Trigonal Ti2VCN2 from first principles

The starting structure is that of TiN (Fm-3m), with 1/3 of the Ti replaced by V and 1/3 of the N replaced by C in one ordered arrangement.

Method
We optimised the atoms and lattice with plane-wave PBEsol, keeping the symmetry. For comparison we relaxed it with the machine-learned potential SevenNet-l3i5.

Computing times, on virtual CPUs of a shared Intel Xeon (Granite Rapids) server
Method | k-points | One run
PBEsol | 14×14×5 | 50 s on 1 CPU
r2SCAN | 14×14×5 | 29 s on 1 CPU
SevenNet-l3i5 | n/a | under 1 s on 1 CPU
One run is the wall time to compute the 6-atom cell from scratch, at fixed geometry with those k-points, plus any analysis of its bands, orbitals and charges, which differs between methods.

The density of states is a broadened average over interpolated bands, and can be 20% or more from the value at the Fermi level itself. The formation energy's elemental references include diamond-cubic C.

Structure
The crystal is trigonal (P3m1). Its primitive cell in fractional coordinates:
a, b, c = 2.96, 2.96, 7.231 Å; α, β, γ = 90°, 90°, 120°
C 0.6667 0.3333 0.8408
N 0.3333 0.6667 0.165
N 0 0 0.4968
Ti 0.6667 0.3333 0.3272
Ti 0.3333 0.6667 0.6721
V 0 0 0.9981

Properties
Property | Method and value
Formation energy (eV/atom) | PBEsol gives −1.416, SevenNet-l3i5 gives −1.291
Volume per atom (Å³) | PBEsol gives 9.15, SevenNet-l3i5 gives 9.42
Bulk modulus (GPa) | PBEsol gives 303, SevenNet-l3i5 gives 306
Density of states at E_F (states/eV per atom) | PBEsol gives 0.44
Shear modulus (GPa) | PBEsol gives 208, SevenNet-l3i5 gives 147
Highest phonon at Γ (cm⁻¹) | PBEsol gives 680, SevenNet-l3i5 gives 623

It has no band gap in PBEsol, and the states at the Fermi level are mainly Ti d and V d.

Stability
At 0 K, PBEsol finds no imaginary vibration at the zone centre.